Relaxed structures from a DFT study of Se on N's site in AlN (P63mc)

They can include metastable forms, forms that only their symmetry keeps from distorting, and reference structures, such as a clean host or a free molecule. Many lattices were held, and may come from another functional.

A supercell with the defect (36 Al, 35 N and 1 Se atoms, charge +1), relaxed in r2SCAN:
72
Lattice="9.3154 0 0 4.6577 8.0673 0 0 0 9.952" pbc="T T T"
Al 4.658 4.482 0.013
Se 9.313 1.791 1.796
N 3.14 1.788 1.899
N 6.171 1.788 1.899
N 4.656 4.48 1.905
N 7.745 4.513 1.899
N 10.882 4.513 1.899
N 6.229 7.138 1.899
N 12.397 7.138 1.899
N 9.313 7.169 1.906
Al 4.658 0.898 2.485
Al 3.11 3.588 2.489
Al 6.206 3.588 2.489
Al 4.658 6.269 2.489
Al 7.762 6.274 2.485
Al 10.869 6.274 2.485
Al 1.812 0.746 2.629
Al 7.503 0.746 2.629
Al 9.316 3.885 2.629
N 4.66 0.895 4.381
N 3.109 3.589 4.385
N 6.212 3.589 4.385
N 4.66 6.275 4.385
N 7.768 6.279 4.381
N 10.868 6.279 4.381
N 1.583 0.883 4.469
N 7.738 0.882 4.469
N 9.318 3.62 4.469
Al 3.137 1.813 5.005
Al 6.179 1.813 5.005
Al 9.316 1.793 4.997
Al 4.658 4.482 4.982
Al 7.731 4.5 5.005
Al 10.901 4.5 5.005
Al 6.21 7.134 5.005
Al 12.422 7.134 5.005
Al 9.316 7.171 4.986
N 3.128 1.806 6.875
N 6.183 1.806 6.875
N 9.313 1.791 6.934
N 4.656 4.48 6.882
N 7.735 4.494 6.875
N 10.892 4.494 6.875
N 6.208 7.139 6.875
N 12.419 7.139 6.875
N 9.313 7.169 6.88
Al 1.609 0.864 7.392
Al 7.707 0.864 7.392
Al 9.315 3.65 7.392
Al 4.658 0.894 7.481
Al 3.114 3.59 7.483
Al 6.202 3.59 7.483
Al 4.658 6.265 7.483
Al 7.765 6.276 7.481
Al 10.866 6.276 7.481
N 1.601 0.872 9.27
N 7.719 0.872 9.27
N 9.318 3.641 9.27
N 4.66 0.896 9.37
Al 9.316 1.793 9.419
N 3.105 3.586 9.38
N 6.216 3.586 9.38
N 4.66 6.28 9.38
N 7.768 6.278 9.37
N 10.868 6.278 9.37
Al 3.104 1.787 9.941
Al 6.212 1.787 9.941
Al 7.77 4.484 9.941
Al 10.862 4.485 9.941
Al 6.216 7.176 9.941
Al 12.416 7.176 9.941
Al 9.316 7.171 9.951

A supercell with the defect (96 Al, 95 N and 1 Se atoms, charge +1), relaxed in r2SCAN:
192
Lattice="12.4205 0 0 6.2102 10.7565 0 0 0 14.928" pbc="T T T"
Al 4.657 4.482 0.005
Al 7.764 4.482 0.005
Al 6.21 7.172 0.005
Al 12.421 7.173 -0.001
Al 10.87 9.859 -0.001
Al 13.971 9.859 -0.001
Se 12.421 1.793 1.806
N 3.167 1.787 1.902
N 6.21 1.802 1.894
N 9.253 1.787 1.902
N 4.656 4.481 1.906
N 7.763 4.481 1.906
N 10.841 4.539 1.902
N 13.999 4.539 1.902
N 6.21 7.171 1.906
N 9.306 7.165 1.894
N 12.42 7.174 1.907
N 15.534 7.166 1.894
N 7.798 9.808 1.902
N 17.042 9.808 1.902
N 10.87 9.858 1.907
N 13.97 9.858 1.907
Al 4.706 0.895 2.496
Al 7.715 0.895 2.496
Al 3.11 3.588 2.501
Al 6.21 3.591 2.491
Al 9.31 3.589 2.501
Al 4.662 6.272 2.491
Al 7.758 6.272 2.491
Al 10.845 6.317 2.496
Al 13.996 6.317 2.496
Al 9.341 8.923 2.496
Al 15.501 8.923 2.496
Al 6.21 8.958 2.501
Al 12.421 8.964 2.496
Al 1.834 0.733 2.622
Al 10.587 0.734 2.622
Al 12.42 3.911 2.622
N 4.662 0.896 4.396
N 7.76 0.896 4.396
N 3.102 3.584 4.403
N 6.211 3.585 4.39
N 9.319 3.584 4.403
N 4.657 6.276 4.39
N 7.764 6.276 4.39
N 10.867 6.278 4.396
N 13.975 6.278 4.396
N 6.211 8.968 4.403
N 9.318 8.961 4.396
N 12.421 8.964 4.393
N 15.524 8.961 4.396
N 1.587 0.877 4.456
N 10.835 0.877 4.456
N 12.421 3.625 4.456
Al 3.13 1.803 5.028
Al 6.21 1.797 4.991
Al 9.29 1.803 5.028
Al 12.421 1.793 4.984
Al 4.662 4.485 4.983
Al 7.758 4.485 4.983
Al 10.846 4.498 5.028
Al 13.995 4.498 5.028
Al 6.21 7.165 4.983
Al 9.312 7.169 4.991
Al 12.421 7.175 4.989
Al 15.529 7.169 4.991
Al 7.767 9.833 5.028
Al 17.075 9.833 5.028
Al 10.871 9.858 4.989
Al 13.97 9.858 4.989
N 3.11 1.795 6.91
N 6.21 1.794 6.883
N 9.309 1.795 6.91
N 12.42 1.792 6.883
N 4.66 4.483 6.879
N 7.76 4.483 6.879
N 10.862 4.485 6.91
N 13.978 4.485 6.91
N 6.21 7.167 6.879
N 9.314 7.17 6.883
N 12.42 7.171 6.882
N 15.527 7.17 6.883
N 7.763 9.853 6.91
N 10.868 9.859 6.882
N 13.972 9.859 6.882
N 17.077 9.853 6.91
Al 1.552 0.897 7.484
Al 4.666 0.892 7.48
Al 7.755 0.892 7.48
Al 10.869 0.897 7.484
Al 3.116 3.592 7.484
Al 6.21 3.587 7.474
Al 9.304 3.592 7.484
Al 12.421 3.584 7.484
Al 4.659 6.274 7.474
Al 7.761 6.274 7.474
Al 10.868 6.284 7.48
Al 13.973 6.284 7.48
Al 6.21 8.951 7.484
Al 9.323 8.959 7.48
Al 12.421 8.964 7.475
Al 15.518 8.959 7.48
N 1.55 0.899 9.389
N 4.665 0.892 9.369
N 7.757 0.892 9.369
N 10.872 0.899 9.389
N 3.114 3.591 9.369
N 6.211 3.587 9.37
N 9.307 3.591 9.369
N 12.421 3.582 9.389
N 4.659 6.275 9.37
N 7.763 6.275 9.37
N 10.869 6.283 9.369
N 13.973 6.283 9.369
N 6.211 8.954 9.369
N 9.323 8.961 9.369
N 12.421 8.964 9.369
N 15.519 8.961 9.369
Al 3.12 1.799 9.942
Al 9.301 1.799 9.942
Al 10.855 4.492 9.942
Al 13.986 4.492 9.942
Al 7.765 9.844 9.942
Al 17.076 9.844 9.942
Al 6.21 1.794 9.96
Al 12.421 1.793 9.978
Al 4.663 4.485 9.964
Al 7.758 4.485 9.964
Al 6.21 7.166 9.964
Al 9.314 7.17 9.96
Al 12.421 7.175 9.96
Al 15.527 7.17 9.96
Al 10.871 9.858 9.96
Al 13.97 9.858 9.96
N 3.128 1.802 11.83
N 9.292 1.802 11.83
N 10.847 4.497 11.831
N 13.993 4.497 11.83
N 7.766 9.834 11.831
N 17.074 9.835 11.83
N 6.21 1.796 11.856
N 12.42 1.792 11.926
N 4.66 4.483 11.86
N 7.759 4.483 11.86
N 6.21 7.167 11.86
N 9.312 7.169 11.856
N 12.42 7.172 11.856
N 15.528 7.169 11.856
N 10.869 9.859 11.856
N 13.972 9.859 11.856
Al 1.614 0.861 12.367
Al 4.667 0.896 12.44
Al 7.754 0.896 12.44
Al 10.807 0.861 12.367
Al 3.11 3.588 12.438
Al 6.21 3.587 12.447
Al 9.311 3.588 12.438
Al 12.421 3.656 12.367
Al 4.659 6.274 12.447
Al 7.761 6.274 12.447
Al 10.864 6.283 12.439
Al 13.977 6.283 12.44
Al 6.21 8.958 12.438
Al 9.321 8.956 12.439
Al 12.421 8.964 12.446
Al 15.52 8.956 12.44
N 1.604 0.868 14.25
N 4.664 0.894 14.338
N 7.758 0.894 14.338
N 10.818 0.868 14.25
N 3.099 3.582 14.345
N 6.211 3.587 14.346
N 9.322 3.582 14.345
N 12.421 3.644 14.25
N 4.659 6.274 14.346
N 7.762 6.274 14.346
N 10.868 6.281 14.338
N 13.974 6.281 14.338
N 6.211 8.971 14.345
N 9.321 8.961 14.338
N 12.421 8.964 14.345
N 15.521 8.961 14.338
Al 12.421 1.793 14.395
Al 3.113 1.786 14.917
Al 6.21 1.795 14.923
Al 9.308 1.786 14.917
Al 10.87 4.492 14.917
Al 13.971 4.492 14.917
Al 9.314 7.17 14.923
Al 15.527 7.17 14.923
Al 7.772 9.857 14.917
Al 17.069 9.857 14.917

A supercell with the defect (36 Al, 35 N and 1 Se atoms, charge +1), relaxed in HSE06 with r2SCAN's correction to the forces for the k-mesh:
72
Lattice="9.3133 0 0 4.6567 8.0656 0 0 0 9.9491" pbc="T T T"
Al 4.657 4.481 0.013
Al 9.314 7.17 -0.001
Se 9.311 1.79 1.797
N 3.139 1.787 1.898
N 6.17 1.787 1.898
N 4.655 4.479 1.905
N 7.743 4.512 1.899
N 10.879 4.512 1.899
N 6.227 7.137 1.898
N 12.395 7.137 1.898
N 9.311 7.167 1.906
Al 4.657 0.898 2.484
Al 3.109 3.587 2.489
Al 6.205 3.587 2.489
Al 4.657 6.268 2.489
Al 7.76 6.272 2.483
Al 10.867 6.272 2.484
Al 1.814 0.745 2.629
Al 7.5 0.745 2.629
Al 9.314 3.886 2.629
N 4.66 0.895 4.379
N 3.109 3.588 4.384
N 6.21 3.588 4.384
N 4.66 6.274 4.384
N 7.767 6.277 4.379
N 10.865 6.277 4.379
N 1.584 0.882 4.468
N 7.735 0.882 4.468
N 9.316 3.62 4.468
Al 3.137 1.812 5.004
Al 6.177 1.812 5.004
Al 9.314 1.793 4.991
Al 4.657 4.481 4.981
Al 7.728 4.499 5.004
Al 10.899 4.499 5.004
Al 6.208 7.132 5.004
Al 12.419 7.132 5.004
Al 9.314 7.17 4.983
N 3.128 1.805 6.873
N 6.181 1.805 6.873
N 9.311 1.79 6.929
N 4.655 4.479 6.881
N 7.733 4.494 6.873
N 10.889 4.494 6.873
N 6.206 7.137 6.873
N 12.416 7.137 6.873
N 9.311 7.167 6.878
Al 1.608 0.864 7.388
Al 7.705 0.864 7.388
Al 9.313 3.649 7.388
Al 4.657 0.893 7.479
Al 3.113 3.59 7.481
Al 6.2 3.59 7.481
Al 4.657 6.263 7.481
Al 7.764 6.275 7.479
Al 10.863 6.275 7.479
N 1.6 0.872 9.267
N 7.718 0.872 9.267
N 9.316 3.64 9.267
N 4.659 0.896 9.368
Al 9.314 1.793 9.416
N 3.104 3.585 9.378
N 6.215 3.585 9.378
N 4.659 6.279 9.378
N 7.766 6.277 9.369
N 10.866 6.277 9.368
Al 3.103 1.786 9.938
Al 6.211 1.786 9.938
Al 7.768 4.483 9.938
Al 10.86 4.483 9.938
Al 6.214 7.175 9.938
Al 12.413 7.175 9.938

A supercell with the defect (36 Al, 35 N and 1 Se atoms, charge +1), relaxed in PBEsol with r2SCAN's correction to the forces for the k-mesh:
72
Lattice="9.3391 0 0 4.6695 8.0879 0 0 0 9.9644" pbc="T T T"
Al 4.67 4.494 0.013
Se 9.337 1.795 1.792
N 3.147 1.794 1.901
N 6.187 1.794 1.901
N 4.667 4.491 1.909
N 7.763 4.523 1.901
N 10.91 4.523 1.901
N 6.243 7.156 1.901
N 9.336 7.187 1.909
N 12.43 7.156 1.901
Al 4.669 0.9 2.486
Al 3.117 3.597 2.491
Al 6.222 3.597 2.491
Al 4.669 6.285 2.491
Al 7.782 6.29 2.486
Al 10.896 6.29 2.486
Al 1.818 0.747 2.636
Al 7.52 0.747 2.636
Al 9.339 3.897 2.636
N 4.673 0.897 4.385
N 3.118 3.598 4.39
N 6.227 3.598 4.39
N 4.673 6.291 4.39
N 7.789 6.295 4.385
N 10.895 6.295 4.385
N 1.588 0.885 4.481
N 7.758 0.885 4.481
N 9.342 3.63 4.481
Al 3.147 1.819 5.01
Al 6.193 1.819 5.011
Al 9.34 1.798 5
Al 4.67 4.494 4.988
Al 7.748 4.512 5.011
Al 10.931 4.512 5.011
Al 6.225 7.15 5.011
Al 9.34 7.19 4.99
Al 12.454 7.15 5.011
N 3.138 1.812 6.885
N 6.196 1.812 6.885
N 9.336 1.795 6.946
N 4.667 4.491 6.892
N 7.752 4.507 6.885
N 10.921 4.507 6.885
N 6.223 7.155 6.885
N 9.337 7.187 6.89
N 12.45 7.155 6.885
Al 1.615 0.865 7.395
Al 7.724 0.865 7.395
Al 9.339 3.662 7.395
Al 4.669 0.895 7.492
Al 3.122 3.6 7.493
Al 6.217 3.6 7.493
Al 4.669 6.28 7.493
Al 7.785 6.292 7.492
Al 10.893 6.292 7.492
N 1.607 0.874 9.28
N 7.738 0.874 9.28
N 9.342 3.653 9.279
N 4.672 0.899 9.385
Al 9.34 1.798 9.416
N 3.113 3.595 9.394
N 6.232 3.596 9.394
N 4.672 6.297 9.394
N 7.788 6.294 9.385
N 10.897 6.294 9.385
Al 3.111 1.791 9.953
Al 6.23 1.791 9.953
Al 7.791 4.494 9.953
Al 10.889 4.495 9.953
Al 6.231 7.196 9.953
Al 9.34 7.19 9.963
Al 12.448 7.196 9.953
